Relaxed structures: InGaPAs

In InGaPAs, every Ga atom was replaced by B or Al. Each began in the structure of InGaPAs, and the atoms and the lattice relaxed within its symmetry.

InGaPAs (Pmm2), relaxed in r2SCAN (our DFT code):
{"group": "Pmm2", "cell": {"a": 4.062, "b": 4.088, "c": 5.823}, "sites": [["As", "1b", 0, 0.5, 0.2288], ["Ga", "1a", 0, 0, 0.9925], ["In", "1d", 0.5, 0.5, 0.5087], ["P", "1c", 0.5, 0, 0.77]]}

InGaPAs (Pmm2), relaxed in rVV10 (VASP):
{"group": "Pmm2", "cell": {"a": 4.13, "b": 4.161, "c": 5.921}, "sites": [["As", "1b", 0, 0.5, 0.2294], ["Ga", "1a", 0, 0, 0.9914], ["In", "1d", 0.5, 0.5, 0.5101], ["P", "1c", 0.5, 0, 0.7692]]}

InGaPAs (Pmm2), relaxed in r2SCAN+D4 (our DFT code):
{"group": "Pmm2", "cell": {"a": 4.047, "b": 4.073, "c": 5.803}, "sites": [["As", "1b", 0, 0.5, 0.2287], ["Ga", "1a", 0, 0, 0.9924], ["In", "1d", 0.5, 0.5, 0.5088], ["P", "1c", 0.5, 0, 0.7701]]}

InBPAs (Pmm2), relaxed in r2SCAN (our DFT code):
{"group": "Pmm2", "cell": {"a": 3.627, "b": 3.705, "c": 5.669}, "sites": [["As", "1b", 0, 0.5, 0.1911], ["B", "1a", 0, 0, 0.9915], ["In", "1d", 0.5, 0.5, 0.5106], ["P", "1c", 0.5, 0, 0.8068]]}

InBPAs (Pmm2), relaxed in rVV10 (VASP):
{"group": "Pmm2", "cell": {"a": 3.644, "b": 3.763, "c": 5.765}, "sites": [["As", "1b", 0, 0.5, 0.1888], ["B", "1a", 0, 0, 0.99], ["In", "1d", 0.5, 0.5, 0.5131], ["P", "1c", 0.5, 0, 0.8081]]}

InBPAs (Pmm2), relaxed in r2SCAN+D4 (our DFT code):
{"group": "Pmm2", "cell": {"a": 3.614, "b": 3.692, "c": 5.654}, "sites": [["As", "1b", 0, 0.5, 0.1909], ["B", "1a", 0, 0, 0.9915], ["In", "1d", 0.5, 0.5, 0.5107], ["P", "1c", 0.5, 0, 0.8069]]}

InAlPAs (Pmm2), relaxed in r2SCAN (our DFT code):
{"group": "Pmm2", "cell": {"a": 4.072, "b": 4.099, "c": 5.796}, "sites": [["Al", "1a", 0, 0, 0.9924], ["As", "1b", 0, 0.5, 0.2276], ["In", "1d", 0.5, 0.5, 0.5085], ["P", "1c", 0.5, 0, 0.7715]]}

InAlPAs (Pmm2), relaxed in rVV10 (VASP):
{"group": "Pmm2", "cell": {"a": 4.121, "b": 4.155, "c": 5.879}, "sites": [["Al", "1a", 0, 0, 0.991], ["As", "1b", 0, 0.5, 0.2264], ["In", "1d", 0.5, 0.5, 0.5098], ["P", "1c", 0.5, 0, 0.7728]]}

InAlPAs (Pmm2), relaxed in r2SCAN+D4 (our DFT code):
{"group": "Pmm2", "cell": {"a": 4.059, "b": 4.086, "c": 5.777}, "sites": [["Al", "1a", 0, 0, 0.9924], ["As", "1b", 0, 0.5, 0.2275], ["In", "1d", 0.5, 0.5, 0.5086], ["P", "1c", 0.5, 0, 0.7715]]}

InAlPAs (Pmm2), held on the lattice of InGaPAs, relaxed in r2SCAN (our DFT code):
{"group": "Pmm2", "cell": {"a": 4.063, "b": 4.088, "c": 5.821}, "sites": [["Al", "1a", 0, 0, 0.9924], ["As", "1b", 0, 0.5, 0.2277], ["In", "1d", 0.5, 0.5, 0.5085], ["P", "1c", 0.5, 0, 0.7714]]}

InAlPAs (Pmm2), held on the lattice of InGaPAs, relaxed in rVV10 (VASP):
{"group": "Pmm2", "cell": {"a": 4.13, "b": 4.163, "c": 5.921}, "sites": [["Al", "1a", 0, 0, 0.9911], ["As", "1b", 0, 0.5, 0.2266], ["In", "1d", 0.5, 0.5, 0.5097], ["P", "1c", 0.5, 0, 0.7726]]}

InAlPAs (Pmm2), held on the lattice of InGaPAs, relaxed in r2SCAN+D4 (our DFT code):
{"group": "Pmm2", "cell": {"a": 4.047, "b": 4.073, "c": 5.801}, "sites": [["Al", "1a", 0, 0, 0.9924], ["As", "1b", 0, 0.5, 0.2276], ["In", "1d", 0.5, 0.5, 0.5085], ["P", "1c", 0.5, 0, 0.7714]]}
